Relaxed structures: Pb4CdSTe4

A uniaxial stress strained Pb4CdSTe4 along [1-100]. Positive strain is tensile. Indices refer to the conventional cell of the ordered crystal (R-3m). The atoms and the rest of the lattice relaxed, so that the only stress is the imposed one.

Pb4CdSTe4 (R-3m), relaxed in r2SCAN+rVV10 (our DFT code):
{"group": "R-3m", "cell": {"a": 4.45, "c": 54.349}, "sites": [["Cd", "3a", 0, 0, 0], ["Pb", "6c", 0, 0, 0.1956], ["Pb", "6c", 0, 0, 0.3998], ["S", "3b", 0, 0, 0.5], ["Te", "6c", 0, 0, 0.102], ["Te", "6c", 0, 0, 0.3031]]}

Pb4CdSTe4 (R-3m), relaxed in TM (VASP):
{"group": "R-3m", "cell": {"a": 4.438, "c": 54.063}, "sites": [["Cd", "3a", 0, 0, 0], ["Pb", "6c", 0, 0, 0.1955], ["Pb", "6c", 0, 0, 0.3996], ["S", "3b", 0, 0, 0.5], ["Te", "6c", 0, 0, 0.1019], ["Te", "6c", 0, 0, 0.3033]]}

Pb4CdSTe4 (R-3m), relaxed in r2SCAN0+SOC (our DFT code):
{"group": "R-3m", "cell": {"a": 4.453, "c": 54.497}, "sites": [["Cd", "3a", 0, 0, 0], ["Pb", "6c", 0, 0, 0.1957], ["Pb", "6c", 0, 0, 0.3999], ["S", "3b", 0, 0, 0.5], ["Te", "6c", 0, 0, 0.1019], ["Te", "6c", 0, 0, 0.3031]]}

Pb4CdSTe4 (R-3m), +1% uniaxial strain along [1-100], relaxed in HSE06 (our DFT code):
{"group": "C2/m", "cell": {"a": 7.817, "b": 4.452, "c": 18.334, "beta": 98.18}, "sites": [["Cd", "2a", 0, 0, 0], ["Pb", "4i", 0.0998, 0.5, 0.8008], ["Pb", "4i", 0.1936, 0, 0.5872], ["S", "2d", 0, 0.5, 0.5], ["Te", "4i", 0.1002, 0, 0.3054], ["Te", "4i", 0.1921, 0.5, 0.0907]]}

Pb4CdSTe4 (R-3m), +1% uniaxial strain along [1-100], relaxed in PBEsol (our DFT code):
{"group": "C2/m", "cell": {"a": 7.732, "b": 4.408, "c": 18.069, "beta": 98.01}, "sites": [["Cd", "2a", 0, 0, 0], ["Pb", "4i", 0.1004, 0.5, 0.8008], ["Pb", "4i", 0.1946, 0, 0.5864], ["S", "2d", 0, 0.5, 0.5], ["Te", "4i", 0.1014, 0, 0.3059], ["Te", "4i", 0.1947, 0.5, 0.0901]]}

Pb4CdSTe4 (R-3m), +1% uniaxial strain along [1-100], relaxed in r2SCAN (our DFT code):
{"group": "C2/m", "cell": {"a": 7.835, "b": 4.463, "c": 18.364, "beta": 98.13}, "sites": [["Cd", "2a", 0, 0, 0], ["Pb", "4i", 0.1, 0.5, 0.8007], ["Pb", "4i", 0.1939, 0, 0.5869], ["S", "2d", 0, 0.5, 0.5], ["Te", "4i", 0.1006, 0, 0.3058], ["Te", "4i", 0.193, 0.5, 0.0908]]}

Pb4CdSTe4 (R-3m), +1% uniaxial strain along [1-100], relaxed in r2SCAN+rVV10 (our DFT code):
{"group": "C2/m", "cell": {"a": 7.784, "b": 4.437, "c": 18.224, "beta": 98.04}, "sites": [["Cd", "2a", 0, 0, 0], ["Pb", "4i", 0.1003, 0.5, 0.8007], ["Pb", "4i", 0.1944, 0, 0.5867], ["S", "2d", 0, 0.5, 0.5], ["Te", "4i", 0.1012, 0, 0.306], ["Te", "4i", 0.1943, 0.5, 0.0907]]}

Pb4CdSTe4 (R-3m), +1% uniaxial strain along [1-100], relaxed in r2SCAN0+SOC (our DFT code):
{"group": "C2/m", "cell": {"a": 7.791, "b": 4.425, "c": 18.37, "beta": 98.58}, "sites": [["Cd", "2a", 0, 0, 0], ["Pb", "4i", 0.0912, 0.5, 0.8004], ["Pb", "4i", 0.1851, 0, 0.5871], ["S", "2d", 0, 0.5, 0.5], ["Te", "4i", 0.0981, 0, 0.3058], ["Te", "4i", 0.1851, 0.5, 0.091]]}

Pb4CdSTe4 (R-3m), +1% uniaxial strain along [1-100], relaxed in LDA (CP2K):
{"group": "C2/m", "cell": {"a": 7.648, "b": 4.361, "c": 17.809, "beta": 98.04}, "sites": [["Cd", "2a", 0, 0, 0], ["Pb", "4i", 0.0996, 0.5, 0.7994], ["Pb", "4i", 0.1943, 0, 0.586], ["S", "2d", 0, 0.5, 0.5], ["Te", "4i", 0.1018, 0, 0.3069], ["Te", "4i", 0.1954, 0.5, 0.0919]]}

Pb4CdSTe4 (R-3m), +2% uniaxial strain along [1-100], relaxed in HSE06 (our DFT code):
{"group": "C2/m", "cell": {"a": 7.894, "b": 4.437, "c": 18.289, "beta": 98.33}, "sites": [["Cd", "2a", 0, 0, 0], ["Pb", "4i", 0.0987, 0.5, 0.8008], ["Pb", "4i", 0.1907, 0, 0.5872], ["S", "2d", 0, 0.5, 0.5], ["Te", "4i", 0.0987, 0, 0.3055], ["Te", "4i", 0.1873, 0.5, 0.0909]]}

Pb4CdSTe4 (R-3m), +2% uniaxial strain along [1-100], relaxed in PBEsol (our DFT code):
{"group": "C2/m", "cell": {"a": 7.808, "b": 4.397, "c": 17.993, "beta": 97.99}, "sites": [["Cd", "2a", 0, 0, 0], ["Pb", "4i", 0.1005, 0.5, 0.8008], ["Pb", "4i", 0.1935, 0, 0.5864], ["S", "2d", 0, 0.5, 0.5], ["Te", "4i", 0.1006, 0, 0.3059], ["Te", "4i", 0.1923, 0.5, 0.0902]]}

Pb4CdSTe4 (R-3m), +2% uniaxial strain along [1-100], relaxed in r2SCAN (our DFT code):
{"group": "C2/m", "cell": {"a": 7.912, "b": 4.447, "c": 18.32, "beta": 98.27}, "sites": [["Cd", "2a", 0, 0, 0], ["Pb", "4i", 0.099, 0.5, 0.8006], ["Pb", "4i", 0.1912, 0, 0.5869], ["S", "2d", 0, 0.5, 0.5], ["Te", "4i", 0.0991, 0, 0.3059], ["Te", "4i", 0.1882, 0.5, 0.0909]]}

Pb4CdSTe4 (R-3m), +2% uniaxial strain along [1-100], relaxed in r2SCAN+rVV10 (our DFT code):
{"group": "C2/m", "cell": {"a": 7.861, "b": 4.425, "c": 18.156, "beta": 98.07}, "sites": [["Cd", "2a", 0, 0, 0], ["Pb", "4i", 0.1, 0.5, 0.8006], ["Pb", "4i", 0.1928, 0, 0.5866], ["S", "2d", 0, 0.5, 0.5], ["Te", "4i", 0.1002, 0, 0.306], ["Te", "4i", 0.1911, 0.5, 0.0908]]}

Pb4CdSTe4 (R-3m), +2% uniaxial strain along [1-100], relaxed in r2SCAN0+SOC (our DFT code):
{"group": "C2/m", "cell": {"a": 7.868, "b": 4.411, "c": 18.341, "beta": 98.67}, "sites": [["Cd", "2a", 0, 0, 0], ["Pb", "4i", 0.0885, 0.5, 0.8004], ["Pb", "4i", 0.1808, 0, 0.5871], ["S", "2d", 0, 0.5, 0.5], ["Te", "4i", 0.0971, 0, 0.3059], ["Te", "4i", 0.1815, 0.5, 0.0911]]}

Pb4CdSTe4 (R-3m), +2% uniaxial strain along [1-100], relaxed in LDA (CP2K):
{"group": "C2/m", "cell": {"a": 7.723, "b": 4.35, "c": 17.736, "beta": 98.03}, "sites": [["Cd", "2a", 0, 0, 0], ["Pb", "4i", 0.0991, 0.5, 0.7994], ["Pb", "4i", 0.193, 0, 0.5859], ["S", "2d", 0, 0.5, 0.5], ["Te", "4i", 0.101, 0, 0.307], ["Te", "4i", 0.1929, 0.5, 0.092]]}

Pb4CdSTe4 (R-3m), +3% uniaxial strain along [1-100], relaxed in HSE06 (our DFT code):
{"group": "C2/m", "cell": {"a": 7.972, "b": 4.424, "c": 18.248, "beta": 98.47}, "sites": [["Cd", "2a", 0, 0, 0], ["Pb", "4i", 0.0974, 0.5, 0.8007], ["Pb", "4i", 0.1877, 0, 0.5872], ["S", "2d", 0, 0.5, 0.5], ["Te", "4i", 0.0975, 0, 0.3056], ["Te", "4i", 0.1832, 0.5, 0.0911]]}

Pb4CdSTe4 (R-3m), +3% uniaxial strain along [1-100], relaxed in PBEsol (our DFT code):
{"group": "C2/m", "cell": {"a": 7.885, "b": 4.386, "c": 17.918, "beta": 98.01}, "sites": [["Cd", "2a", 0, 0, 0], ["Pb", "4i", 0.1003, 0.5, 0.8007], ["Pb", "4i", 0.1922, 0, 0.5863], ["S", "2d", 0, 0.5, 0.5], ["Te", "4i", 0.0998, 0, 0.306], ["Te", "4i", 0.1895, 0.5, 0.0903]]}

Pb4CdSTe4 (R-3m), +3% uniaxial strain along [1-100], relaxed in r2SCAN (our DFT code):
{"group": "C2/m", "cell": {"a": 7.99, "b": 4.434, "c": 18.274, "beta": 98.39}, "sites": [["Cd", "2a", 0, 0, 0], ["Pb", "4i", 0.0977, 0.5, 0.8006], ["Pb", "4i", 0.1884, 0, 0.5869], ["S", "2d", 0, 0.5, 0.5], ["Te", "4i", 0.0979, 0, 0.3061], ["Te", "4i", 0.1843, 0.5, 0.0911]]}

Pb4CdSTe4 (R-3m), +3% uniaxial strain along [1-100], relaxed in r2SCAN+rVV10 (our DFT code):
{"group": "C2/m", "cell": {"a": 7.938, "b": 4.413, "c": 18.093, "beta": 98.13}, "sites": [["Cd", "2a", 0, 0, 0], ["Pb", "4i", 0.0994, 0.5, 0.8006], ["Pb", "4i", 0.1908, 0, 0.5866], ["S", "2d", 0, 0.5, 0.5], ["Te", "4i", 0.0992, 0, 0.3061], ["Te", "4i", 0.1879, 0.5, 0.0909]]}

Pb4CdSTe4 (R-3m), +3% uniaxial strain along [1-100], relaxed in TM (VASP):
{"group": "C2/m", "cell": {"a": 7.917, "b": 4.405, "c": 17.948, "beta": 97.89}, "sites": [["Cd", "2a", 0, 0, 0], ["Pb", "4i", 0.1005, 0.5, 0.8009], ["Pb", "4i", 0.1927, 0, 0.5861], ["S", "2d", 0, 0.5, 0.5], ["Te", "4i", 0.1001, 0, 0.306], ["Te", "4i", 0.1906, 0.5, 0.0902]]}

Pb4CdSTe4 (R-3m), +3% uniaxial strain along [1-100], relaxed in r2SCAN0+SOC (our DFT code):
{"group": "C2/m", "cell": {"a": 7.945, "b": 4.4, "c": 18.306, "beta": 98.72}, "sites": [["Cd", "2a", 0, 0, 0], ["Pb", "4i", 0.086, 0.5, 0.8004], ["Pb", "4i", 0.177, 0, 0.5872], ["S", "2d", 0, 0.5, 0.5], ["Te", "4i", 0.0966, 0, 0.306], ["Te", "4i", 0.1791, 0.5, 0.0912]]}

Pb4CdSTe4 (R-3m), +3% uniaxial strain along [1-100], relaxed in LDA (CP2K):
{"group": "C2/m", "cell": {"a": 7.799, "b": 4.34, "c": 17.667, "beta": 98.07}, "sites": [["Cd", "2a", 0, 0, 0], ["Pb", "4i", 0.0983, 0.5, 0.7993], ["Pb", "4i", 0.1914, 0, 0.5858], ["S", "2d", 0, 0.5, 0.5], ["Te", "4i", 0.1002, 0, 0.307], ["Te", "4i", 0.1901, 0.5, 0.092]]}

Pb4CdSTe4 (R-3m), +3% uniaxial strain along [1-100], other dimensions held, relaxed in HSE06 (our DFT code):
{"group": "C2/m", "cell": {"a": 7.972, "b": 4.468, "c": 18.395, "beta": 98.31}, "sites": [["Cd", "2a", 0, 0, 0], ["Pb", "4i", 0.0968, 0.5, 0.8008], ["Pb", "4i", 0.1882, 0, 0.5873], ["S", "2d", 0, 0.5, 0.5], ["Te", "4i", 0.0977, 0, 0.3054], ["Te", "4i", 0.1845, 0.5, 0.0909]]}

Pb4CdSTe4 (R-3m), +3% uniaxial strain along [1-100], other dimensions held, relaxed in PBEsol (our DFT code):
{"group": "C2/m", "cell": {"a": 7.885, "b": 4.42, "c": 18.161, "beta": 98.32}, "sites": [["Cd", "2a", 0, 0, 0], ["Pb", "4i", 0.1, 0.5, 0.8008], ["Pb", "4i", 0.192, 0, 0.5866], ["S", "2d", 0, 0.5, 0.5], ["Te", "4i", 0.0992, 0, 0.3059], ["Te", "4i", 0.1883, 0.5, 0.0903]]}

Pb4CdSTe4 (R-3m), +3% uniaxial strain along [1-100], other dimensions held, relaxed in r2SCAN (our DFT code):
{"group": "C2/m", "cell": {"a": 7.99, "b": 4.479, "c": 18.431, "beta": 98.31}, "sites": [["Cd", "2a", 0, 0, 0], ["Pb", "4i", 0.0972, 0.5, 0.8006], ["Pb", "4i", 0.1888, 0, 0.587], ["S", "2d", 0, 0.5, 0.5], ["Te", "4i", 0.098, 0, 0.3059], ["Te", "4i", 0.1852, 0.5, 0.0911]]}

Pb4CdSTe4 (R-3m), +3% uniaxial strain along [1-100], other dimensions held, relaxed in r2SCAN+rVV10 (our DFT code):
{"group": "C2/m", "cell": {"a": 7.939, "b": 4.45, "c": 18.309, "beta": 98.31}, "sites": [["Cd", "2a", 0, 0, 0], ["Pb", "4i", 0.0989, 0.5, 0.8006], ["Pb", "4i", 0.1908, 0, 0.5868], ["S", "2d", 0, 0.5, 0.5], ["Te", "4i", 0.0988, 0, 0.306], ["Te", "4i", 0.1875, 0.5, 0.0909]]}

Pb4CdSTe4 (R-3m), +3% uniaxial strain along [1-100], other dimensions held, relaxed in r2SCAN0+SOC (our DFT code):
{"group": "C2/m", "cell": {"a": 7.945, "b": 4.454, "c": 18.348, "beta": 98.3}, "sites": [["Cd", "2a", 0, 0, 0], ["Pb", "4i", 0.0842, 0.5, 0.8003], ["Pb", "4i", 0.1769, 0, 0.5871], ["S", "2d", 0, 0.5, 0.5], ["Te", "4i", 0.0971, 0, 0.3058], ["Te", "4i", 0.1807, 0.5, 0.0908]]}

Pb4CdSTe4 (R-3m), +3% uniaxial strain along [1-100], other dimensions held, relaxed in LDA (CP2K):
{"group": "C2/m", "cell": {"a": 7.799, "b": 4.372, "c": 17.9, "beta": 98.35}, "sites": [["Cd", "2a", 0, 0, 0], ["Pb", "4i", 0.0977, 0.5, 0.7994], ["Pb", "4i", 0.191, 0, 0.5861], ["S", "2d", 0, 0.5, 0.5], ["Te", "4i", 0.0995, 0, 0.3069], ["Te", "4i", 0.1886, 0.5, 0.092]]}
